Relaxed structures: CoCuSi2

Films of CoCuSi2 with (010) faces were cut to different thicknesses. Each has the bulk's composition, and bare surfaces. Indices refer to the conventional cell of the ordered crystal (Pmn21). The in-plane lattice was held at the bulk's, and all atoms relaxed.

CoCuSi2 (Pmn21), relaxed in PBEsol (VASP):
{"group": "Pmn2_1", "cell": {"a": 3.365, "b": 5.151, "c": 5.601}, "sites": [["Co", "2a", 0, 0.7557, 0.8123], ["Cu", "2a", 0, 0.2677, 0.6825], ["Si", "2a", 0, 0.4163, 0.087], ["Si", "2a", 0, 0.9363, 0.4182]]}

The (010) surface of CoCuSi2 (Pmn21), 5.2 Å film, relaxed in PBEsol (VASP):
8
Lattice="5.6013 0 0 0 3.3645 0 0 0 17.2877" pbc="T T F"
Si 2.192 1.682 6.664
Cu 4.66 1.682 7.196
Co 1.015 0 7.541
Si 3.335 0 8.171
Si 0.535 1.682 9.116
Co 3.816 1.682 9.747
Cu 1.86 0 10.092
Si 4.992 0 10.624

The (010) surface of CoCuSi2 (Pmn21), 10.3 Å film, relaxed in PBEsol (VASP):
16
Lattice="5.6013 0 0 0 3.3645 0 0 0 22.4378" pbc="T T F"
Si 2.248 1.682 6.65
Cu 4.608 1.682 7.125
Co 1.08 0 7.536
Si 3.374 0 8.228
Si 0.367 1.682 8.972
Co 3.837 1.682 9.934
Cu 1.794 0 9.988
Si 5.097 0 10.791
Si 2.296 1.682 11.647
Cu 4.595 1.682 12.45
Co 1.036 0 12.503
Si 3.168 0 13.466
Si 0.574 1.682 14.21
Co 3.881 1.682 14.902
Cu 1.807 0 15.313
Si 5.048 0 15.787

The (010) surface of CoCuSi2 (Pmn21), 15.5 Å film, relaxed in PBEsol (VASP):
24
Lattice="5.6013 0 0 0 3.3645 0 0 0 27.5878" pbc="T T F"
Si 2.28 1.682 6.644
Cu 4.634 1.682 7.094
Co 1.117 0 7.529
Si 3.405 0 8.217
Si 0.376 1.682 8.946
Co 3.844 1.682 9.923
Cu 1.801 0 9.976
Si 5.109 0 10.77
Si 2.274 1.682 11.627
Cu 4.545 1.682 12.416
Co 1.008 0 12.53
Si 3.216 0 13.454
Si 0.416 1.682 14.134
Co 3.808 1.682 15.058
Cu 1.744 0 15.172
Si 5.074 0 15.961
Si 2.309 1.682 16.817
Cu 4.602 1.682 17.612
Co 1.043 0 17.665
Si 3.176 0 18.642
Si 0.604 1.682 19.371
Co 3.917 1.682 20.059
Cu 1.834 0 20.494
Si 5.081 0 20.944
